Crystal record: NbRuBi (F-43m)

NbRuBi was derived from NbRuSb (F-43m) by replacing Sb by Bi.

Structure relaxed by r2SCAN in the program VASP. Relaxed separately: the hybrid HSE06 (VASP).

Computing times, on virtual CPUs of a shared Intel Xeon server
Method | k-points | One run
r2SCAN (VASP) | 8×8×8 | not given
SCAN (GPAW) | 8×8×8 | 62 s on 2 CPUs
r2SCANh (VASP) | 4×4×4 | not given
HSE06 (VASP) | 4×4×4 | not given
One run is the wall time to compute the 3-atom cell from scratch, at fixed geometry with those k-points, plus any analysis of its bands, orbitals and charges, which differs between methods. Semilocal runs correct the energies, forces and stresses of r2SCANh (VASP) and HSE06 (VASP) for a coarse k-mesh, and a single run's time leaves them out.

Spin-orbit coupling is left out of the gap, though the crystal holds Bi. A mobility here is the drift mobility that phonons alone allow, with no impurities, defects or alloy disorder; a Hall mobility can be 0.6 to 2 times that. It is from the Boltzmann equation at the r2SCAN geometry, with bands fitted to a separate HSE06 run and spin–orbit coupling added. The phonons and couplings are PBEsol's, as the program for them takes no meta-GGA. The phonons are adjusted to match the speeds of sound and zone-centre vibrations of r2SCAN (VASP), and PBEsol's permittivity is lowered by a rule tuned to measured ones. In tests with r2SCAN the mobility was 0.7 to 1.2 times the highest measured one for the purest crystals (Si, Ge, GaAs and InP). Across 33 crystals this ratio was typically 1.3, as it was with PBEsol, and between 0.8 and 5 in four cases out of five. A change of under about 10% can be numerical. The HSE06 k-mesh is coarse, which can put its gap about 0.05 eV off.

The crystal is cubic (F-43m). Its primitive cell in POSCAR format:
NbRuBi
1.0
0 3.1384 3.1384
3.1384 0 3.1384
3.1384 3.1384 0
Nb Ru Bi
1 1 1
Direct
0 0 0
0.75 0.75 0.75
0.5 0.5 0.5

At 0 K, r2SCAN finds no imaginary vibration at the zone centre.

Band gap (eV): r2SCAN gives 0.65, HSE06 gives 1.12
Formation energy (eV/atom): r2SCAN gives −0.148, HSE06 gives −0.276
Volume per atom (Å³): r2SCAN gives 20.61, HSE06 gives 20.16
Electron mobility at 300 K (mean over directions), in cm²/(V s): r2SCAN gives 331

In r2SCAN the gap is indirect; the valence edge is mainly Ru d and Nb d; the conduction edge is mainly Nb d. The machine-learned potential PET-OMat-S+D3(BJ) disagrees on the formation energy, giving −0.010 eV/atom.